Computed properties of Cs2AgGeBr5Cl (I4mm)

This crystal was modelled from Cs2AgPbCl6 (I4/m) by replacing 83.3% of the Cl by Br in an ordered pattern, then replacing Pb by Ge.

r2SCAN: meta-GGA DFT (our DFT code), gave the structure
HSE06: hybrid DFT (our DFT code), relaxed for itself
PBEsol: plane-wave DFT (our DFT code), relaxed for itself

Computing times, on virtual CPUs of a shared AMD EPYC server
Method | k-points | One run
r2SCAN (our DFT code) | 6×6×6 | 1.8 min on 1 CPU
PBEsol (our DFT code) | 6×6×6 | 74 s on 1 CPU
LAK (VASP) | 6×6×6 | not given
OFR2 (VASP) | 6×6×6 | not given
HSE03 (our DFT code) | 6×6×6 | 68 s on 8 CPUs
HSE06 (our DFT code) | 6×6×6 | 80 s on 8 CPUs
One run is the wall time to compute the 10-atom cell from scratch, at fixed geometry with those k-points, plus any analysis of its bands, orbitals and charges, which differs between methods.

The formation energy's elemental references include the Br2 molecule. HSE06 tends to make a metal's bands too wide and its moments too large, so a GGA is often nearer to measurement. The density of states is a broadened average over interpolated bands, and can be 20% or more from the value at the Fermi level itself.

Formation energy (eV/atom): r2SCAN gives −1.333, HSE06 gives −1.189, PBEsol gives −1.214
Volume per atom (Å³): r2SCAN gives 31.59, HSE06 gives 32.13, PBEsol gives 30.26
Bulk modulus (GPa): r2SCAN gives 29, HSE06 gives 24, PBEsol gives 31
Density of states at E_F (states/eV per atom): r2SCAN gives 0.13, HSE06 gives 0.13, PBEsol gives 0.12
Shear modulus (GPa): r2SCAN gives 13, HSE06 gives 11, PBEsol gives 14

It has no band gap in r2SCAN, and the states at the Fermi level are mainly Br p and Ge s. It has none in HSE03 or HSE06 either.

At 0 K, PBEsol finds no imaginary vibration at the zone centre.

{"space_group": "I4mm (No. 107)", "abc_angstrom": [7.695, 7.695, 10.671], "angles": [90, 90, 90], "sites": [["Br", "2a", 0, 0, 0.2545], ["Cl", "2a", 0, 0, 0.7387], ["Br", "8c", 0.2557, 0.2557, 0.0019], ["Ag", "2a", 0, 0, 0.9924], ["Cs", "4b", 0, 0.5, 0.2514], ["Ge", "2a", 0, 0, 0.5039]]}